Relaxed structures: Sn2Si3C2Ge3

In Sn2Si3C2Ge3, one Si atom in 15 (next to 4 C) was replaced by Ga, In or Pb. All runs used one cell of 50 atoms, in which the atoms and the lattice relaxed.

Sn2Si3C2Ge3 (I-4m2), relaxed in r2SCAN:
{"group": "I-4m2", "cell": {"a": 3.754, "c": 26.525}, "sites": [["C", "4e", 0, 0, 0.2817], ["Ge", "2b", 0, 0, 0.5], ["Ge", "4e", 0, 0, 0.1065], ["Si", "2d", 0, 0.5, 0.75], ["Si", "4f", 0, 0.5, 0.554], ["Sn", "4f", 0, 0.5, 0.1717]]}

Sn2Si3C2Ge3 (I-4m2), relaxed in HSE06:
{"group": "I-4m2", "cell": {"a": 3.748, "c": 26.481}, "sites": [["C", "4f", 0, 0.5, 0.5315], ["Ge", "2d", 0, 0.5, 0.75], ["Ge", "4f", 0, 0.5, 0.143], ["Si", "2a", 0, 0, 0], ["Si", "4e", 0, 0, 0.1958], ["Sn", "4e", 0, 0, 0.4222]]}

Ga substituting for Si (next to 4 C) in Sn2Si3C2Ge3 (I-4m2), 1 in 15, relaxed in r2SCAN:
{"group": "I-4", "cell": {"a": 8.386, "c": 26.757}, "sites": [["C", "4f", 0, 0.5, 0.0321], ["C", "8g", 0.1007, 0.8018, 0.5322], ["C", "8g", 0.1097, 0.7809, 0.9662], ["Ga", "2a", 0, 0, 0], ["Ge", "2c", 0, 0.5, 0.25], ["Ge", "4f", 0, 0.5, 0.6451], ["Ge", "8g", 0.0984, 0.7984, 0.3554], ["Ge", "8g", 0.0997, 0.8022, 0.1429], ["Ge", "8g", 0.1005, 0.8001, 0.75], ["Si", "4e", 0, 0, 0.196], ["Si", "8g", 0.0966, 0.2979, 0.5009], ["Si", "8g", 0.1007, 0.2992, 0.6965], ["Si", "8g", 0.1027, 0.301, 0.304], ["Sn", "4e", 0, 0, 0.421], ["Sn", "8g", 0.0979, 0.3035, 0.922], ["Sn", "8g", 0.1023, 0.3011, 0.078]]}

Ga substituting for Si (next to 4 C) in Sn2Si3C2Ge3 (I-4m2), 1 in 15, relaxed in PBEsol:
{"group": "I-4", "cell": {"a": 8.367, "c": 26.682}, "sites": [["C", "4f", 0, 0.5, 0.0313], ["C", "8g", 0.101, 0.802, 0.5315], ["C", "8g", 0.1094, 0.7814, 0.9669], ["Ga", "2a", 0, 0, 0], ["Ge", "2c", 0, 0.5, 0.25], ["Ge", "4f", 0, 0.5, 0.6445], ["Ge", "8g", 0.0984, 0.7981, 0.3559], ["Ge", "8g", 0.0998, 0.8023, 0.1423], ["Ge", "8g", 0.1005, 0.8001, 0.75], ["Si", "4e", 0, 0, 0.1958], ["Si", "8g", 0.096, 0.2978, 0.5007], ["Si", "8g", 0.1007, 0.2992, 0.6962], ["Si", "8g", 0.103, 0.3012, 0.3043], ["Sn", "4e", 0, 0, 0.422], ["Sn", "8g", 0.0981, 0.3035, 0.923], ["Sn", "8g", 0.1021, 0.3009, 0.077]]}

Ga substituting for Si (next to 4 C) in Sn2Si3C2Ge3 (I-4m2), 1 in 15, relaxed in HSE06:
{"group": "I-4", "cell": {"a": 8.374, "c": 26.717}, "sites": [["C", "4f", 0, 0.5, 0.0319], ["C", "8g", 0.1007, 0.8018, 0.532], ["C", "8g", 0.1097, 0.7809, 0.9663], ["Ga", "2a", 0, 0, 0], ["Ge", "2c", 0, 0.5, 0.25], ["Ge", "4f", 0, 0.5, 0.6447], ["Ge", "8g", 0.0983, 0.7984, 0.3558], ["Ge", "8g", 0.0998, 0.8023, 0.1424], ["Ge", "8g", 0.1005, 0.8002, 0.75], ["Si", "4e", 0, 0, 0.1958], ["Si", "8g", 0.0964, 0.2979, 0.5008], ["Si", "8g", 0.1007, 0.2991, 0.6962], ["Si", "8g", 0.1028, 0.301, 0.3042], ["Sn", "4e", 0, 0, 0.4217], ["Sn", "8g", 0.0979, 0.3037, 0.9226], ["Sn", "8g", 0.1023, 0.3012, 0.0774]]}

In substituting for Si (next to 4 C) in Sn2Si3C2Ge3 (I-4m2), 1 in 15, relaxed in r2SCAN:
{"group": "I-4", "cell": {"a": 8.417, "c": 26.811}, "sites": [["C", "4f", 0, 0.5, 0.0323], ["C", "8g", 0.1023, 0.8031, 0.5324], ["C", "8g", 0.1157, 0.7686, 0.9635], ["Ge", "2c", 0, 0.5, 0.25], ["Ge", "4f", 0, 0.5, 0.6464], ["Ge", "8g", 0.0967, 0.7992, 0.3546], ["Ge", "8g", 0.0992, 0.803, 0.1427], ["Ge", "8g", 0.1008, 0.8003, 0.75], ["In", "2a", 0, 0, 0], ["Si", "4e", 0, 0, 0.1961], ["Si", "8g", 0.093, 0.2964, 0.5012], ["Si", "8g", 0.1011, 0.2986, 0.6969], ["Si", "8g", 0.1042, 0.3014, 0.3039], ["Sn", "4e", 0, 0, 0.4208], ["Sn", "8g", 0.0981, 0.3069, 0.9211], ["Sn", "8g", 0.1045, 0.3037, 0.0789]]}

In substituting for Si (next to 4 C) in Sn2Si3C2Ge3 (I-4m2), 1 in 15, relaxed in PBEsol:
{"group": "I-4", "cell": {"a": 8.398, "c": 26.742}, "sites": [["C", "4f", 0, 0.5, 0.0316], ["C", "8g", 0.1028, 0.8034, 0.5317], ["C", "8g", 0.1154, 0.7689, 0.964], ["Ge", "2c", 0, 0.5, 0.25], ["Ge", "4f", 0, 0.5, 0.6459], ["Ge", "8g", 0.0964, 0.799, 0.3551], ["Ge", "8g", 0.0992, 0.8033, 0.142], ["Ge", "8g", 0.1008, 0.8004, 0.75], ["In", "2a", 0, 0, 0], ["Si", "4e", 0, 0, 0.1958], ["Si", "8g", 0.0923, 0.2964, 0.501], ["Si", "8g", 0.1012, 0.2985, 0.6966], ["Si", "8g", 0.1046, 0.3017, 0.3041], ["Sn", "4e", 0, 0, 0.4216], ["Sn", "8g", 0.0983, 0.3071, 0.922], ["Sn", "8g", 0.1043, 0.3036, 0.078]]}

In substituting for Si (next to 4 C) in Sn2Si3C2Ge3 (I-4m2), 1 in 15, relaxed in HSE06:
{"group": "I-4", "cell": {"a": 8.404, "c": 26.779}, "sites": [["C", "4f", 0, 0.5, 0.0321], ["C", "8g", 0.1023, 0.8031, 0.5322], ["C", "8g", 0.1155, 0.7691, 0.9637], ["Ge", "2c", 0, 0.5, 0.25], ["Ge", "4f", 0, 0.5, 0.646], ["Ge", "8g", 0.0965, 0.7993, 0.3551], ["Ge", "8g", 0.0993, 0.8031, 0.1421], ["Ge", "8g", 0.1008, 0.8004, 0.75], ["In", "2a", 0, 0, 0], ["Si", "4e", 0, 0, 0.1958], ["Si", "8g", 0.093, 0.2965, 0.5012], ["Si", "8g", 0.1011, 0.2984, 0.6967], ["Si", "8g", 0.1044, 0.3015, 0.3041], ["Sn", "4e", 0, 0, 0.4214], ["Sn", "8g", 0.0981, 0.3071, 0.9218], ["Sn", "8g", 0.1045, 0.3038, 0.0783]]}

Pb substituting for Si (next to 4 C) in Sn2Si3C2Ge3 (I-4m2), 1 in 15, relaxed in r2SCAN:
{"group": "I-4", "cell": {"a": 8.45, "c": 26.938}, "sites": [["C", "4f", 0, 0.5, 0.0322], ["C", "8g", 0.1071, 0.8063, 0.5324], ["C", "8g", 0.1245, 0.7483, 0.9591], ["Ge", "2c", 0, 0.5, 0.25], ["Ge", "4f", 0, 0.5, 0.6476], ["Ge", "8g", 0.0954, 0.7994, 0.3538], ["Ge", "8g", 0.0987, 0.804, 0.1426], ["Ge", "8g", 0.1009, 0.8005, 0.7499], ["Pb", "2a", 0, 0, 0], ["Si", "4e", 0, 0, 0.1962], ["Si", "8g", 0.0867, 0.2946, 0.502], ["Si", "8g", 0.1019, 0.2983, 0.6973], ["Si", "8g", 0.1054, 0.3019, 0.3038], ["Sn", "4e", 0, 0, 0.4209], ["Sn", "8g", 0.0983, 0.3097, 0.9209], ["Sn", "8g", 0.1067, 0.3048, 0.0789]]}

Pb substituting for Si (next to 4 C) in Sn2Si3C2Ge3 (I-4m2), 1 in 15, relaxed in PBEsol:
{"group": "I-4", "cell": {"a": 8.425, "c": 26.896}, "sites": [["C", "4f", 0, 0.5, 0.0316], ["C", "8g", 0.1081, 0.8069, 0.5318], ["C", "8g", 0.1243, 0.7478, 0.9596], ["Ge", "2c", 0, 0.5, 0.25], ["Ge", "4f", 0, 0.5, 0.647], ["Ge", "8g", 0.0954, 0.799, 0.3544], ["Ge", "8g", 0.099, 0.8044, 0.142], ["Ge", "8g", 0.101, 0.8007, 0.7498], ["Pb", "2a", 0, 0, 0], ["Si", "4e", 0, 0, 0.1961], ["Si", "8g", 0.0855, 0.2948, 0.5018], ["Si", "8g", 0.1021, 0.2982, 0.697], ["Si", "8g", 0.1057, 0.3022, 0.304], ["Sn", "4e", 0, 0, 0.4219], ["Sn", "8g", 0.0988, 0.31, 0.9221], ["Sn", "8g", 0.1062, 0.3042, 0.0777]]}

Pb substituting for Si (next to 4 C) in Sn2Si3C2Ge3 (I-4m2), 1 in 15, relaxed in HSE06:
{"group": "I-4", "cell": {"a": 8.43, "c": 26.951}, "sites": [["C", "4f", 0, 0.5, 0.0321], ["C", "8g", 0.1079, 0.8067, 0.5322], ["C", "8g", 0.1252, 0.7465, 0.959], ["Ge", "2c", 0, 0.5, 0.25], ["Ge", "4f", 0, 0.5, 0.6473], ["Ge", "8g", 0.0952, 0.7994, 0.3542], ["Ge", "8g", 0.0989, 0.8042, 0.142], ["Ge", "8g", 0.101, 0.8007, 0.75], ["Pb", "2a", 0, 0, 0], ["Si", "4e", 0, 0, 0.1959], ["Si", "8g", 0.0863, 0.2947, 0.5021], ["Si", "8g", 0.1019, 0.298, 0.6971], ["Si", "8g", 0.1058, 0.3021, 0.304], ["Sn", "4e", 0, 0, 0.4218], ["Sn", "8g", 0.098, 0.3104, 0.9219], ["Sn", "8g", 0.1073, 0.3046, 0.0779]]}
